Crystal record: Pt3Fe2Ni (Pmm2)

Pt3Fe2Ni was derived from Mn3Fe2Ni (Pmm2; itself made from Fe by substitution) by replacing Mn by Pt.

How was it computed?
Structure relaxed by PBEsol in a DFT program. Also run on that structure: r2SCAN. Relaxed separately: the machine-learned potential MACE-MPA-0.

Computing times, on virtual CPUs of a shared Intel Xeon (Granite Rapids) server
Method | k-points | One run
PBEsol | 16×11×6 | 1.8 min on 8 CPUs
r2SCAN | 16×11×6 | 4.3 min on 4 CPUs
MACE-MPA-0 | n/a | under 1 s on 1 CPU
One run is the wall time to compute the 6-atom cell from scratch, at fixed geometry with those k-points, plus any analysis of its bands, orbitals and charges, which differs between methods.

The density of states is a broadened average over interpolated bands, and can be 20% or more from the value at the Fermi level itself. Bulk Pt3Fe2Ni was computed with parallel spins. At its relaxed geometry under PBEsol, the lower of two antiparallel starts ends within 15 meV per magnetic atom, so the true order is left open.

Where are the atoms?
The crystal is orthorhombic (Pmm2). Its primitive cell in extended XYZ format, in Å:
6
Lattice="2.6795 0 0 0 3.6431 0 0 0 8.1511" pbc="T T T"
Pt 0 0 0.083
Pt 1.34 1.822 3.924
Pt 0 0 5.505
Fe 0 0 2.63
Fe 1.34 1.822 6.862
Ni 1.34 1.822 1.374

What is known of its stability?
At 0 K, MACE-MPA-0 finds no imaginary vibration in a supercell of 48 atoms.

What does the calculation predict?
Property | PBEsol | MACE-MPA-0 | r2SCAN
Formation energy (eV/atom) | −0.160 | −0.179 | n/a
Spin moment per atom (μB) | 1.20 | n/a | 1.32
Volume per atom (Å³) | 13.26 | 13.91 | n/a
Bulk modulus (GPa) | n/a | 214 | n/a
Density of states at E_F (states/eV per atom) | 0.86 | n/a | 0.59

It has no band gap in PBEsol, and the states at the Fermi level are mainly Pt d, Fe d and Ni d.